Computed properties of Mo7Co6 (R-3m)

Mo7Co6 was built from Nb7Co6 (R-3m) by replacing Nb by Mo.

How was it computed?
The geometry is from r2SCAN (500 eV cutoff) under symmetry constraints. Values from the hybrid HSE06, PBEsol and the machine-learned potential MACE-MPA-0 follow a separate relaxation.

Computing times, on virtual CPUs of a shared AMD EPYC server
Method | k-points | One run
r2SCAN | 7×7×7 | 81 s on 1 CPU
PBEsol | 7×7×7 | 55 s on 1 CPU
r2SCAN+rVV10 | 7×7×7 | 82 s on 1 CPU
HSE06 | 7×7×7 | 88 s on 12 CPUs
MACE-MPA-0 | n/a | under 1 s on 1 CPU
One run is the wall time to compute the 13-atom cell from scratch, at fixed geometry with those k-points, plus any analysis of its bands, orbitals and charges, which differs between methods.

The properties listed below are for a state with no moment on Co. HSE06 tends to make a metal's bands too wide and its moments too large, so a GGA is often nearer to measurement. The density of states is a broadened average over interpolated bands, and can be 20% or more from the value at the Fermi level itself.

Where are the atoms?
The crystal is trigonal, R-3m (No. 166, hexagonal axes), with a = 4.763 Å, c = 25.600 Å. Its sites are Co 18h (0.3400, 0.1700, 0.0786); Mo 3a (0, 0, 0), 6c (0, 0, 0.1646), 6c (0, 0, 0.3474), 6c (0, 0, 0.4511).

What does the calculation predict?
Property | Method and value
Formation energy (eV/atom) | r2SCAN gives 0.098, HSE06 gives 0.407, PBEsol gives −0.061, MACE-MPA-0 gives −0.029
Volume per atom (Å³) | r2SCAN gives 12.90, HSE06 gives 12.69, PBEsol gives 12.72, MACE-MPA-0 gives 13.04
Bulk modulus (GPa) | MACE-MPA-0 gives 227
Density of states within 0.4 eV of E_F (states/eV per atom) | r2SCAN gives 0.97, HSE06 gives 0.58, PBEsol gives 1.04

It has no band gap in r2SCAN, and the states at the Fermi level are mainly Co d and Mo d. It has none in HSE06 either.

What is known of its stability?
At 0 K, MACE-MPA-0 finds no imaginary vibration in a supercell of 52 atoms. In r2SCAN it is unstable against its elements.